Computed properties of KLiSn4Br10 (I422)

This crystal was modelled from KLiSn4I10 (I422; itself made from KSn2I5 by substitution) by replacing I by Br.

We optimised the atoms and lattice with plane-wave r2SCAN in VASP, keeping the symmetry. We then ran the hybrid HSE06@PBE (GPAW) on the result. For comparison we relaxed it with PBEsol (GPAW) and the machine-learned potential MACE-MPA-0.

Computing times, on virtual CPUs of a shared Intel Xeon server
Method | k-points | One run
r2SCAN (VASP) | 4×4×4 | not given
PBEsol (GPAW) | 4×4×4 | 3.6 min on 4 CPUs
LAK (VASP) | 4×4×4 | not given
HSE06@PBE (GPAW) | 2×2×2 | 2.9 min on 4 CPUs
MACE-MPA-0 | n/a | under 1 s on 1 CPU
One run is the wall time to compute the 16-atom cell from scratch, at fixed geometry with those k-points, plus any analysis of its bands, orbitals and charges, which differs between methods.

A machine-learned potential finds that this structure, once disturbed, distorts and gains at least 29 meV per atom. The formation energy's elemental references include the Br2 molecule.

Tetragonal, I422 (No. 97), with a = 8.257 Å, c = 14.652 Å
Li 2b (0, 0, 1/2)
K 2a (0, 0, 0)
Sn 8j (0.174, 0.326, 1/4)
Br 4e (0, 0, 0.2257), 16k (0.351, 0.186, 0.1109)

Li has 8 Br at 3.30 Å; Sn has 8 Br at 2.76 to 3.61 Å.

Property | Method and value
Band gap (eV) | r2SCAN gives 2.59, HSE06@PBE gives 3.09, PBEsol gives 2.18
Formation energy (eV/atom) | r2SCAN gives −1.164, PBEsol gives −1.104, MACE-MPA-0 gives −1.106
Volume per atom (Å³) | r2SCAN gives 31.22, PBEsol gives 28.88, MACE-MPA-0 gives 32.84
Harmonic-mean hole mass (m_e) | r2SCAN gives 1.34, PBEsol gives 1.46

In r2SCAN the valence edge is mainly Br p and Sn s; the conduction edge is mainly Sn p.

At 0 K, MACE-MPA-0 finds it unstable, with imaginary vibration at the zone centre (down to 151i cm⁻¹).